Crystal record: LiCo4Ge6 (I-42m)

The starting structure is that of MgCo4Ge6 (I-42m), with Mg replaced by Li.

Method
VASP relaxed the atoms and the lattice in PBE, with PBE PAW potentials (Li_sv, Co, Ge_d), a 520 eV cutoff, Gaussian smearing of 0.1 eV and 6×6×6 k-points along the computed cell's own vectors. The spins are collinear and spin–orbit coupling is left out, so no moment has an orbital part. An atom's moment is the part within a sphere round it, so the atoms' moments needn't add up to the cell's.

Computing times, on virtual CPUs of a shared Intel Xeon server
Method | k-points | Work | Runs | Total CPU time
PBE (VASP) | 6×6×6 | 1 cell of 11 atoms, relaxed | 5 | 3.3 h
A total includes any relaxation, mostly from another method's geometry, and further runs for band edges, spin states, other properties or references, whose cells and meshes can differ.

The PBE formation energy is against the pure elements, each relaxed by the same method, and has no fitted corrections. In a test on known compounds, such values lay typically 0.05 eV per atom from measured enthalpies, and over 0.18 in one case of ten. It doesn't show whether the crystal is stable against other compounds.

Structure
The crystal is tetragonal (I-42m). Its 11-atom cell in POSCAR format:
LiCo4Ge6
1.0
-3.076 3.076 4.3247
3.076 -3.076 4.3247
3.076 3.076 -4.3247
Li Co Ge
1 4 6
Direct
0 0 0
0.4073 0.4073 0.6554
0.752 0.752 0.3446
0.5927 0.248 0
0.248 0.5927 0
0.4573 0.4573 0.3379
0.1195 0.1195 0.6621
0.5427 0.8805 0
0.8805 0.5427 0
0.5 0 0.5
0 0.5 0.5

Spin moments in μB, in the same order of atoms:
PBE: 0.00 0.00 0.00 0.00 0.00 0.00 0.00 0.00 0.00 0.00 0.00

Results
Property | Method and value
Net spin moment of the 11-atom cell | PBE gives 0.00 μB
Formation energy | PBE gives −0.259 eV/atom
Volume | PBE gives 14.88 Å³ per atom

In PBE the state given has no atom with a moment of 0.1 μB or more, and no gap or one of under 0.1 eV. Its spins started with sizes of 2.5 μB on Co. The crystal was first relaxed from a start with parallel spins, and two other patterns of signs were then tried at that geometry. Both ended with much the same moments as the first. An order that wasn't tried may lie lower. The relaxation kept the symmetry of the atoms and their starting spins. Any distortions of under 0.02 Å were then averaged out.